Relaxed structures: InSb

Superlattices of InSb and InAs were built with (0001) interfaces. Each has n planes of Sb and then n of As, and n was varied. Each stands free: its atoms and lattice relaxed, so the two kinds of layer share one in-plane lattice. The two pure crystals are given unstrained, in the same structure.

In2SbAs (P3m1), 1 + 1 superlattice, relaxed in PBE (VASP):
{"group": "P3m1", "cell": {"a": 4.525, "c": 7.449}, "sites": [["As", "1b", "1/3", "2/3", 0.8782], ["In", "1b", "1/3", "2/3", 0.5172], ["In", "1c", "2/3", "1/3", 0.9891], ["Sb", "1c", "2/3", "1/3", 0.3755]]}

In2SbAs (P3m1), 2 + 2 superlattice, relaxed in PBE (VASP):
{"group": "P3m1", "cell": {"a": 4.529, "c": 14.872}, "sites": [["As", "1b", "1/3", "2/3", 0.4464], ["As", "1c", "2/3", "1/3", 0.6827], ["In", "1b", "1/3", "2/3", 0.266], ["In", "1b", "1/3", "2/3", 0.7367], ["In", "1c", "2/3", "1/3", 0.0019], ["In", "1c", "2/3", "1/3", 0.5011], ["Sb", "1b", "1/3", "2/3", 0.9309], ["Sb", "1c", "2/3", "1/3", 0.1943]]}

In2SbAs (P3m1), 3 + 3 superlattice, relaxed in PBE (VASP):
{"group": "P3m1", "cell": {"a": 4.527, "c": 22.335}, "sites": [["As", "1b", "1/3", "2/3", 0.302], ["As", "1b", "1/3", "2/3", 0.6169], ["As", "1c", "2/3", "1/3", 0.4597], ["In", "1b", "1/3", "2/3", 0.182], ["In", "1b", "1/3", "2/3", 0.4958], ["In", "1b", "1/3", "2/3", 0.83], ["In", "1c", "2/3", "1/3", 0.0061], ["In", "1c", "2/3", "1/3", 0.339], ["In", "1c", "2/3", "1/3", 0.6533], ["Sb", "1b", "1/3", "2/3", 0.9584], ["Sb", "1c", "2/3", "1/3", 0.1341], ["Sb", "1c", "2/3", "1/3", 0.7827]]}

In2SbAs (P3m1), 4 + 4 superlattice, relaxed in PBE (VASP):
{"group": "P3m1", "cell": {"a": 4.528, "c": 29.75}, "sites": [["As", "1b", "1/3", "2/3", 0.2298], ["As", "1b", "1/3", "2/3", 0.4662], ["As", "1c", "2/3", "1/3", 0.3481], ["As", "1c", "2/3", "1/3", 0.5844], ["In", "1b", "1/3", "2/3", 0.1397], ["In", "1b", "1/3", "2/3", 0.3755], ["In", "1b", "1/3", "2/3", 0.6116], ["In", "1b", "1/3", "2/3", 0.876], ["In", "1c", "2/3", "1/3", 0.0079], ["In", "1c", "2/3", "1/3", 0.2576], ["In", "1c", "2/3", "1/3", 0.4934], ["In", "1c", "2/3", "1/3", 0.7441], ["Sb", "1b", "1/3", "2/3", 0.7088], ["Sb", "1b", "1/3", "2/3", 0.9722], ["Sb", "1c", "2/3", "1/3", 0.1039], ["Sb", "1c", "2/3", "1/3", 0.8405]]}
